K2GeClBr5 (I4mm)

K2GeClBr5 was derived from Cs2GeClBr5 (I4mm) by replacing Cs by K.

VASP relaxed the cell in HSE06, with PBE PAW potentials (Cl, K_sv, Ge_d, Br), a 500 eV cutoff, Gaussian smearing of 0.02 eV, 25% exact exchange screened at 0.2 1/Å, and energies, forces and stresses corrected to twice the k-points along each axis by r2SCAN's change. A copy was also relaxed with r2SCAN (VASP).

Computing times, on virtual CPUs of a shared AMD EPYC server
Method | k-points | One run
HSE06 (VASP) | 2×2×2 | not given
r2SCAN (VASP) | 5×5×5 | not given
TASK (GPAW) | 5×5×5 | 11 min on 2 CPUs
CAM-B3LYP (VASP) | 2×2×2 | not given
One run is the wall time to compute the 9-atom cell from scratch, at fixed geometry with those k-points, plus any analysis of its bands, orbitals and charges, which differs between methods. Semilocal runs correct the energies, forces and stresses of HSE06 (VASP) and CAM-B3LYP (VASP) for a coarse k-mesh, and a single run's time leaves them out.

A machine-learned potential finds that this structure, once disturbed, distorts and gains at least 9 meV per atom. The formation energy's elemental references include the Br2 molecule. The HSE06 k-mesh is coarse, which can put its gap about 0.05 eV off.

The crystal is tetragonal (I4mm). Its primitive cell in JSON:
{"lattice_angstrom": [[-3.7133, 3.7133, 5.1564], [3.7133, -3.7133, 5.1564], [3.7133, 3.7133, -5.1564]], "species": ["Cl", "Ge", "Br", "Br", "Br", "Br", "Br", "K", "K"], "fractional": [[0.0259, 0.0259, 0.0], [0.2482, 0.2482, 0.0], [0.4885, 0.4885, 0.0], [0.4853, 0.4853, 0.4722], [0.4853, 0.0131, 0.0], [0.0131, 0.0131, 0.5278], [0.0131, 0.4853, 0.0], [0.5008, 0.0008, 0.5], [0.0008, 0.5008, 0.5]]}

Property | Method and value
Band gap (eV) | HSE06 gives 2.02, r2SCAN gives 1.07
Formation energy (eV/atom) | HSE06 gives −1.244, r2SCAN gives −1.375
Volume per atom (Å³) | HSE06 gives 31.60, r2SCAN gives 30.49
Harmonic-mean electron mass (m_e) | HSE06 gives 0.399, r2SCAN gives 0.354

In HSE06 the gap is direct; the valence edge is mainly Br p; the conduction edge is mainly Ge s and Br p. CAM-B3LYP typically makes a semiconductor's gap 2.5 eV too wide. The hybrid CAM-B3LYP in the program VASP disagrees on the band gap, giving 4.72 eV.

At 0 K, the machine-learned potential PET-OMat-S finds it unstable, with imaginary vibration at the zone centre (down to 32i cm⁻¹).